Ti6MoW3Al2 (I4mm)

Ti6MoW3Al2 was modelled from Ti3Mo2Al (P4/mmm) by replacing 75% of the Mo by W in an ordered pattern.

Method
r2SCAN: meta-GGA DFT (our DFT code), gave the structure
PBEsol: plane-wave DFT (our DFT code), relaxed for itself
PET-OMat-S: machine-learned potential, relaxed for itself
BEEF-vdW: plane-wave DFT (VASP), relaxed for itself

Computing times, on virtual CPUs of a shared AMD EPYC server
Method | k-points | One run
r2SCAN (our DFT code) | 7×7×7 | 1.8 min on 1 CPU
PBEsol (our DFT code) | 7×7×7 | 60 s on 1 CPU
BEEF-vdW (VASP) | 7×7×7 | not given
r2SCAN+SOC (our DFT code) | 7×7×7 | 2 min on 2 CPUs
PET-OMat-S | n/a | 1.5 s on 1 CPU
One run is the wall time to compute the 12-atom cell from scratch, at fixed geometry with those k-points, plus any analysis of its bands, orbitals and charges, which differs between methods.

BEEF-vdW is a GGA with nonlocal correlation for dispersion forces, fitted with surface chemistry in mind. The density of states is a broadened average over interpolated bands, and can be 20% or more from the value at the Fermi level itself.

Structure
The crystal is tetragonal (I4mm). Its primitive cell in extended XYZ format, in Å:
12
Lattice="-3.2279 3.2279 0 -3.2279 -3.2279 0 3.2279 0 9.25" pbc="T T T"
Al -1.614 -1.614 4.628
Al -1.614 1.614 4.624
Ti -3.228 0 9.247
Ti 0 0 9.247
Ti 0 0 2.99
Ti -3.228 0 2.99
Ti 0 0 6.268
Ti -3.228 0 6.268
W -1.614 -1.614 1.618
W -1.614 1.614 1.559
W -1.614 -1.614 7.685
Mo -1.614 1.614 7.625

Stability
At 0 K, r2SCAN finds no imaginary vibration at the zone centre.

Properties
Property | r2SCAN | PBEsol | PET-OMat-S | BEEF-vdW
Formation energy (eV/atom) | −0.177 | −0.179 | −0.162 | −0.162
Volume per atom (Å³) | 16.06 | 15.69 | 16.19 | 16.20
Bulk modulus (GPa) | n/a | 162 | 145 | n/a
Density of states within 0.4 eV of E_F (states/eV per atom) | 0.94 | 0.99 | n/a | 1.05
Shear modulus (GPa) | n/a | 62 | 37 | n/a
Debye temperature from elasticity (K) | n/a | 357 | 276 | n/a

It has no band gap in r2SCAN, and the states at the Fermi level are mainly Ti d and W d.